Relaxed structures: CdSnO3

In CdSnO3, one Sn atom in 8 was replaced by Sc, Rh or Hf. All runs used one cell of 40 atoms, in which the atoms and the lattice relaxed.

Sc substituting for Sn in CdSnO3 (R-3), 1 in 8, spin-polarized, relaxed in r2SCAN:
{"group": "R3", "cell": {"a": 10.962, "c": 14.96}, "sites": [["Cd", "3a", 0, 0, 0.133], ["Cd", "3a", 0, 0, 0.8585], ["Cd", "9b", 0.0013, 0.5015, 0.1357], ["Cd", "9b", 0.1658, 0.3337, 0.2003], ["O", "9b", 0.0091, 0.318, 0.0764], ["O", "9b", 0.0105, 0.8171, 0.0779], ["O", "9b", 0.0119, 0.8557, 0.7428], ["O", "9b", 0.024, 0.6759, 0.5911], ["O", "9b", 0.03, 0.1832, 0.5877], ["O", "9b", 0.1555, 0.4789, 0.5916], ["O", "9b", 0.1571, 0.0163, 0.2567], ["O", "9b", 0.1768, 0.1502, 0.4102], ["Sc", "3a", 0, 0, 0.6476], ["Sn", "3a", 0, 0, 0.3456], ["Sn", "9b", 0.0008, 0.5, 0.6546], ["Sn", "9b", 0.0011, 0.5014, 0.3466]]}

Sc substituting for Sn in CdSnO3 (R-3), 1 in 8, spin-polarized, relaxed in PBEsol:
{"group": "R3", "cell": {"a": 10.968, "c": 14.887}, "sites": [["Cd", "3a", 0, 0, 0.1324], ["Cd", "3a", 0, 0, 0.8588], ["Cd", "9b", 0.0011, 0.5013, 0.1354], ["Cd", "9b", 0.1661, 0.3341, 0.201], ["O", "9b", 0.0094, 0.3182, 0.0775], ["O", "9b", 0.0103, 0.8558, 0.7427], ["O", "9b", 0.011, 0.8176, 0.0787], ["O", "9b", 0.0241, 0.6763, 0.5902], ["O", "9b", 0.0298, 0.1827, 0.5871], ["O", "9b", 0.1561, 0.4787, 0.591], ["O", "9b", 0.1566, 0.0155, 0.256], ["O", "9b", 0.1774, 0.151, 0.4109], ["Sc", "3a", 0, 0, 0.6472], ["Sn", "3a", 0, 0, 0.346], ["Sn", "9b", 0.001, 0.4999, 0.6542], ["Sn", "9b", 0.0016, 0.5018, 0.3472]]}

Sc substituting for Sn in CdSnO3 (R-3), 1 in 8, spin-polarized, relaxed in HSE06:
{"group": "R3", "cell": {"a": 10.938, "c": 15.017}, "sites": [["Cd", "3a", 0, 0, 0.1322], ["Cd", "3a", 0, 0, 0.8576], ["Cd", "9b", 0.0002, 0.4988, 0.8672], ["Cd", "9b", 0.0031, 0.5019, 0.1352], ["O", "9b", 0.009, 0.3176, 0.0755], ["O", "9b", 0.0096, 0.8165, 0.0774], ["O", "9b", 0.0121, 0.8558, 0.7432], ["O", "9b", 0.0234, 0.6762, 0.5923], ["O", "9b", 0.0293, 0.183, 0.5888], ["O", "9b", 0.1559, 0.4804, 0.5921], ["O", "9b", 0.1577, 0.0169, 0.2572], ["O", "9b", 0.1762, 0.1495, 0.4096], ["Sc", "3a", 0, 0, 0.6473], ["Sn", "3a", 0, 0, 0.3447], ["Sn", "9b", 0.0007, 0.5007, 0.3458], ["Sn", "9b", 0.0007, 0.5006, 0.6551]]}

Rh substituting for Sn in CdSnO3 (R-3), 1 in 8, spin-polarized, relaxed in r2SCAN:
{"group": "R3", "cell": {"a": 10.913, "c": 15.002}, "sites": [["Cd", "3a", 0, 0, 0.1339], ["Cd", "3a", 0, 0, 0.8641], ["Cd", "9b", 0.0025, 0.5005, 0.1347], ["Cd", "9b", 0.168, 0.3366, 0.1998], ["O", "9b", 0.0088, 0.8162, 0.076], ["O", "9b", 0.0098, 0.3171, 0.0768], ["O", "9b", 0.0106, 0.8582, 0.742], ["O", "9b", 0.0234, 0.1695, 0.593], ["O", "9b", 0.0263, 0.6767, 0.5887], ["O", "9b", 0.15, 0.4719, 0.589], ["O", "9b", 0.1567, 0.0147, 0.2566], ["O", "9b", 0.1771, 0.1509, 0.4096], ["Rh", "3a", 0, 0, 0.6605], ["Sn", "3a", 0, 0, 0.3454], ["Sn", "9b", 0.0007, 0.5002, 0.6539], ["Sn", "9b", 0.0032, 0.5019, 0.3453]]}

Rh substituting for Sn in CdSnO3 (R-3), 1 in 8, spin-polarized, relaxed in PBEsol:
{"group": "R3", "cell": {"a": 10.922, "c": 14.928}, "sites": [["Cd", "3a", 0, 0, 0.1332], ["Cd", "3a", 0, 0, 0.8652], ["Cd", "9b", 0.0023, 0.5004, 0.1339], ["Cd", "9b", 0.1679, 0.337, 0.2006], ["O", "9b", 0.0091, 0.8166, 0.0766], ["O", "9b", 0.0095, 0.8588, 0.7422], ["O", "9b", 0.0105, 0.3177, 0.0776], ["O", "9b", 0.0227, 0.168, 0.593], ["O", "9b", 0.0263, 0.6773, 0.5876], ["O", "9b", 0.1503, 0.4716, 0.5881], ["O", "9b", 0.1563, 0.0141, 0.2559], ["O", "9b", 0.1776, 0.1516, 0.4104], ["Rh", "3a", 0, 0, 0.6606], ["Sn", "3a", 0, 0, 0.3458], ["Sn", "9b", 0.0007, 0.5003, 0.6534], ["Sn", "9b", 0.0037, 0.5021, 0.3456]]}

Hf substituting for Sn in CdSnO3 (R-3), 1 in 8, relaxed in r2SCAN:
{"group": "R3", "cell": {"a": 10.965, "c": 15.013}, "sites": [["Cd", "3a", 0, 0, 0.1344], ["Cd", "3a", 0, 0, 0.8647], ["Cd", "9b", 0.0003, 0.4994, 0.8656], ["Cd", "9b", 0.1666, 0.8311, 0.4677], ["Hf", "3a", 0, 0, 0.6504], ["O", "9b", 0.0101, 0.3188, 0.0763], ["O", "9b", 0.011, 0.8184, 0.0771], ["O", "9b", 0.0181, 0.8605, 0.743], ["O", "9b", 0.025, 0.6767, 0.5909], ["O", "9b", 0.028, 0.1789, 0.589], ["O", "9b", 0.1521, 0.4759, 0.5909], ["O", "9b", 0.1565, 0.0156, 0.257], ["O", "9b", 0.1767, 0.1512, 0.4102], ["Sn", "3a", 0, 0, 0.3461], ["Sn", "9b", 0.1668, 0.3336, 0.9877], ["Sn", "9b", 0.1674, 0.8325, 0.6796]]}

Hf substituting for Sn in CdSnO3 (R-3), 1 in 8, relaxed in PBEsol:
{"group": "R3", "cell": {"a": 10.973, "c": 14.944}, "sites": [["Cd", "3a", 0, 0, 0.1338], ["Cd", "3a", 0, 0, 0.8653], ["Cd", "9b", 0.1657, 0.3334, 0.1997], ["Cd", "9b", 0.1665, 0.8308, 0.4672], ["Hf", "3a", 0, 0, 0.65], ["O", "9b", 0.0104, 0.3195, 0.077], ["O", "9b", 0.0115, 0.8189, 0.0779], ["O", "9b", 0.0171, 0.8607, 0.7433], ["O", "9b", 0.0248, 0.6772, 0.5901], ["O", "9b", 0.0279, 0.1787, 0.5884], ["O", "9b", 0.1527, 0.4759, 0.5902], ["O", "9b", 0.156, 0.0149, 0.2563], ["O", "9b", 0.1772, 0.1519, 0.4109], ["Sn", "3a", 0, 0, 0.3466], ["Sn", "9b", 0.1668, 0.3336, 0.9873], ["Sn", "9b", 0.1672, 0.8326, 0.68]]}

Hf substituting for Sn in CdSnO3 (R-3), 1 in 8, relaxed in HSE06:
{"group": "R3", "cell": {"a": 10.943, "c": 15.063}, "sites": [["Cd", "3a", 0, 0, 0.1341], ["Cd", "3a", 0, 0, 0.8652], ["Cd", "9b", 0.0006, 0.4996, 0.8659], ["Cd", "9b", 0.1665, 0.8315, 0.4674], ["Hf", "3a", 0, 0, 0.6511], ["O", "9b", 0.0096, 0.3186, 0.0756], ["O", "9b", 0.0107, 0.8184, 0.0765], ["O", "9b", 0.0178, 0.8596, 0.7424], ["O", "9b", 0.0247, 0.6762, 0.5915], ["O", "9b", 0.0278, 0.1792, 0.5894], ["O", "9b", 0.1522, 0.4764, 0.5916], ["O", "9b", 0.1568, 0.0156, 0.2576], ["O", "9b", 0.1763, 0.1511, 0.4095], ["Sn", "3a", 0, 0, 0.3457], ["Sn", "9b", 0.1667, 0.3336, 0.9882], ["Sn", "9b", 0.1675, 0.8323, 0.6791]]}
